Relaxed structures: NbPd5Al

In NbPd5Al, one Pd atom in 20 (11-fold site) was replaced by Cu or Zn. All runs used one cell of 28 atoms, in which the atoms and the lattice relaxed.

NbPd5Al (P4/mmm), relaxed in HSE06:
{"group": "P4/mmm", "cell": {"a": 3.965, "c": 6.883}, "sites": [["Al", "1d", 0.5, 0.5, 0.5], ["Nb", "1a", 0, 0, 0], ["Pd", "1c", 0.5, 0.5, 0], ["Pd", "4i", 0, 0.5, 0.2803]]}

NbPd5Al (P4/mmm), relaxed in HISS:
{"group": "P4/mmm", "cell": {"a": 3.955, "c": 6.878}, "sites": [["Al", "1d", 0.5, 0.5, 0.5], ["Nb", "1a", 0, 0, 0], ["Pd", "1c", 0.5, 0.5, 0], ["Pd", "4i", 0, 0.5, 0.281]]}

Cu substituting for Pd (11-fold site) in NbPd5Al (P4/mmm), 1 in 20, relaxed in r2SCAN:
28
Lattice="7.8967 0 0 0 -7.9685 0 -3.9484 -3.9843 -6.897" pbc="T T T"
Pd -2.031 -9.961 -6.863
Pd 2.031 -9.961 -6.863
Nb 0 -7.975 -6.876
Nb 0 -3.978 -6.876
Pd 0 -9.961 -4.961
Cu 3.948 -9.961 -5.012
Pd -2.025 -7.985 -4.953
Pd 2.025 -7.985 -4.953
Pd 0 -5.976 -4.951
Pd 3.948 -5.976 -4.971
Pd -2.025 -3.968 -4.953
Pd 2.025 -3.968 -4.953
Al 1.989 -9.961 -3.455
Al 5.908 -9.961 -3.455
Al 1.988 -5.976 -3.445
Al 5.909 -5.976 -3.445
Pd 0 -5.976 -1.95
Pd 3.948 -1.992 -1.955
Pd 1.985 -7.966 -1.935
Pd 5.911 -7.966 -1.935
Pd 3.948 -5.976 -1.894
Pd 1.985 -3.987 -1.935
Pd 5.911 -3.987 -1.935
Pd 0 -1.992 -1.946
Nb 0 -3.955 -0.041
Pd 1.983 -1.992 -0.004
Pd 5.913 -1.992 -0.004
Nb 0 -0.03 -0.041

Cu substituting for Pd (11-fold site) in NbPd5Al (P4/mmm), 1 in 20, relaxed in PBEsol:
28
Lattice="7.8518 0 0 0 -7.9214 0 -3.9259 -3.9607 -6.863" pbc="T T T"
Pd -2.015 -9.902 -6.834
Pd 2.015 -9.902 -6.834
Nb 0 -7.929 -6.841
Nb 0 -3.953 -6.841
Cu 3.926 -9.902 -5.001
Pd 3.926 -5.941 -4.955
Pd 0 -9.902 -4.942
Pd -2.011 -7.937 -4.937
Pd 2.011 -7.937 -4.937
Pd 0 -5.941 -4.934
Pd -2.011 -3.945 -4.937
Pd 2.011 -3.945 -4.937
Al 1.983 -9.902 -3.438
Al 5.869 -9.902 -3.438
Al 1.977 -5.941 -3.428
Al 5.875 -5.941 -3.428
Pd 1.974 -7.92 -1.917
Pd 5.878 -7.92 -1.917
Pd 0 -5.941 -1.932
Pd 3.926 -5.941 -1.878
Pd 1.974 -3.962 -1.917
Pd 5.878 -3.962 -1.917
Pd 0 -1.98 -1.93
Pd 3.926 -1.98 -1.925
Nb 0 -3.93 -0.04
Pd 1.971 -1.98 -0.002
Pd 5.881 -1.98 -0.002
Nb 0 -0.03 -0.04

Cu substituting for Pd (11-fold site) in NbPd5Al (P4/mmm), 1 in 20, relaxed in HSE06:
28
Lattice="7.8744 0 0 0 -7.944 0 -3.9372 -3.972 -6.8979" pbc="T T T"
Pd -2.025 -9.93 -6.866
Pd 2.025 -9.93 -6.866
Nb 0 -7.948 -6.88
Nb 0 -3.968 -6.88
Pd 0 -9.93 -4.964
Cu 3.937 -9.93 -4.995
Pd -2.019 -7.961 -4.951
Pd 2.019 -7.961 -4.951
Pd 0 -5.958 -4.95
Pd 3.937 -5.958 -4.97
Pd -2.019 -3.955 -4.951
Pd 2.019 -3.955 -4.951
Al 1.981 -5.958 -3.446
Al 5.893 -5.958 -3.446
Al -1.966 -1.986 -3.448
Al 1.966 -1.986 -3.448
Pd 0 -5.958 -1.952
Pd 3.937 -1.986 -1.967
Pd 1.979 -7.94 -1.937
Pd 5.895 -7.94 -1.937
Pd 3.937 -5.958 -1.901
Pd 1.979 -3.976 -1.937
Pd 5.895 -3.976 -1.937
Pd 0 -1.986 -1.94
Nb 0 -3.939 -0.045
Pd 1.98 -1.986 -0.005
Pd 5.895 -1.986 -0.005
Nb 0 -0.033 -0.045

Cu substituting for Pd (11-fold site) in NbPd5Al (P4/mmm), 1 in 20, relaxed in HISS:
28
Lattice="7.8543 0 0 0 -7.9249 0 -3.9271 -3.9625 -6.8937" pbc="T T T"
Pd -2.021 -9.906 -6.861
Pd 2.021 -9.906 -6.861
Nb 0 -7.927 -6.878
Nb 0 -3.96 -6.878
Pd 0 -9.906 -4.955
Cu 3.927 -9.906 -4.982
Pd 3.927 -5.944 -4.961
Pd -2.017 -7.944 -4.941
Pd 2.017 -7.944 -4.941
Pd 0 -5.944 -4.94
Pd -2.017 -3.943 -4.941
Pd 2.017 -3.943 -4.941
Al 1.976 -5.944 -3.445
Al 5.878 -5.944 -3.445
Al -1.955 -1.981 -3.444
Al 1.955 -1.981 -3.444
Pd 0 -5.944 -1.958
Pd 3.927 -1.981 -1.981
Pd 1.973 -7.92 -1.943
Pd 5.881 -7.92 -1.943
Pd 3.927 -5.944 -1.907
Pd 1.973 -3.967 -1.943
Pd 5.881 -3.967 -1.943
Pd 0 -1.981 -1.943
Nb 0 -3.933 -0.044
Pd 1.976 -1.981 -0.005
Pd 5.878 -1.981 -0.005
Nb 0 -0.029 -0.044

Zn substituting for Pd (11-fold site) in NbPd5Al (P4/mmm), 1 in 20, relaxed in r2SCAN:
28
Lattice="7.9178 0 0 0 -7.9895 0 -3.9589 -3.9948 -6.9054" pbc="T T T"
Pd -2.049 -9.987 -6.864
Pd 2.049 -9.987 -6.864
Nb 0 -8 -6.879
Nb 0 -3.985 -6.879
Pd 0 -9.987 -4.972
Zn 3.959 -9.987 -5.021
Pd -2.034 -8.005 -4.954
Pd 2.034 -8.005 -4.954
Pd 0 -5.992 -4.955
Pd 3.959 -5.992 -4.988
Pd -2.034 -3.98 -4.954
Pd 2.034 -3.98 -4.954
Al 1.996 -5.992 -3.45
Al 5.921 -5.992 -3.45
Al -1.95 -1.997 -3.432
Al 1.95 -1.997 -3.432
Pd 0 -5.992 -1.954
Pd 3.959 -1.997 -1.989
Pd 1.995 -7.982 -1.936
Pd 5.923 -7.982 -1.936
Pd 3.959 -5.992 -1.895
Pd 1.995 -4.002 -1.936
Pd 5.923 -4.002 -1.936
Pd 0 -1.997 -1.938
Nb 0 -3.926 -0.067
Nb 0 -0.069 -0.067
Pd 2.005 -1.997 -0.011
Pd 5.912 -1.997 -0.011

Zn substituting for Pd (11-fold site) in NbPd5Al (P4/mmm), 1 in 20, relaxed in PBEsol:
28
Lattice="7.8706 0 0 0 -7.9364 0 -3.9353 -3.9682 -6.8766" pbc="T T T"
Nb 0 -7.948 -6.851
Nb 0 -3.956 -6.851
Pd -2.029 -9.921 -6.844
Pd 2.029 -9.921 -6.844
Pd 0 -9.921 -4.959
Zn 3.935 -9.921 -5.011
Pd 3.935 -5.952 -4.976
Pd -2.019 -7.952 -4.943
Pd 2.019 -7.952 -4.943
Pd 0 -5.952 -4.942
Pd -2.019 -3.953 -4.943
Pd 2.019 -3.953 -4.943
Al 1.984 -5.952 -3.436
Al 5.887 -5.952 -3.436
Al -1.942 -1.984 -3.418
Al 1.942 -1.984 -3.418
Pd 3.935 -1.984 -1.956
Pd 1.983 -7.93 -1.919
Pd 5.887 -7.93 -1.919
Pd 0 -5.952 -1.936
Pd 3.935 -5.952 -1.881
Pd 1.983 -3.974 -1.919
Pd 5.887 -3.974 -1.919
Pd 0 -1.984 -1.922
Nb 0 -3.901 -0.066
Nb 0 -0.067 -0.066
Pd 1.991 -1.984 -0.005
Pd 5.88 -1.984 -0.005

Zn substituting for Pd (11-fold site) in NbPd5Al (P4/mmm), 1 in 20, relaxed in HSE06:
28
Lattice="7.8964 0 0 0 -7.9644 0 -3.9482 -3.9822 -6.9095" pbc="T T T"
Pd -2.047 -9.955 -6.868
Pd 2.047 -9.955 -6.868
Nb 0 -7.969 -6.885
Nb 0 -3.978 -6.885
Pd 0 -9.955 -4.974
Zn 3.948 -9.955 -5.031
Pd -2.03 -7.982 -4.951
Pd 2.03 -7.982 -4.951
Pd 0 -5.973 -4.954
Pd 3.948 -5.973 -4.991
Pd -2.03 -3.965 -4.951
Pd 2.03 -3.965 -4.951
Al 1.991 -5.973 -3.451
Al 5.906 -5.973 -3.451
Al -1.926 -1.991 -3.425
Al 1.926 -1.991 -3.425
Pd 0 -5.973 -1.957
Pd 3.948 -1.991 -2.008
Pd 1.989 -7.956 -1.939
Pd 5.908 -7.956 -1.939
Pd 3.948 -5.973 -1.904
Pd 1.989 -3.99 -1.939
Pd 5.908 -3.99 -1.939
Pd 0 -1.991 -1.93
Nb 0 -3.906 -0.072
Nb 0 -0.076 -0.072
Pd 2.001 -1.991 -0.011
Pd 5.895 -1.991 -0.011

Zn substituting for Pd (11-fold site) in NbPd5Al (P4/mmm), 1 in 20, relaxed in HISS:
28
Lattice="7.8698 0 0 0 -7.945 0 -3.9349 -3.9725 -6.9124" pbc="T T T"
Pd -2.044 -9.931 -6.868
Pd 2.044 -9.931 -6.868
Nb 0 -7.944 -6.89
Nb 0 -3.973 -6.89
Pd 0 -9.931 -4.971
Zn 3.935 -9.931 -5.025
Pd 3.935 -5.959 -4.987
Pd -2.03 -7.967 -4.946
Pd 2.03 -7.967 -4.946
Pd 0 -5.959 -4.946
Pd -2.03 -3.95 -4.946
Pd 2.03 -3.95 -4.946
Al 1.986 -5.959 -3.453
Al 5.884 -5.959 -3.453
Al -1.913 -1.986 -3.423
Al 1.913 -1.986 -3.423
Pd 0 -5.959 -1.965
Pd 3.935 -1.986 -2.029
Pd 1.98 -7.935 -1.946
Pd 5.889 -7.935 -1.946
Pd 3.935 -5.959 -1.907
Pd 1.98 -3.982 -1.946
Pd 5.889 -3.982 -1.946
Pd 0 -1.986 -1.933
Nb 0 -3.901 -0.075
Nb 0 -0.071 -0.075
Pd 1.994 -1.986 -0.012
Pd 5.876 -1.986 -0.012
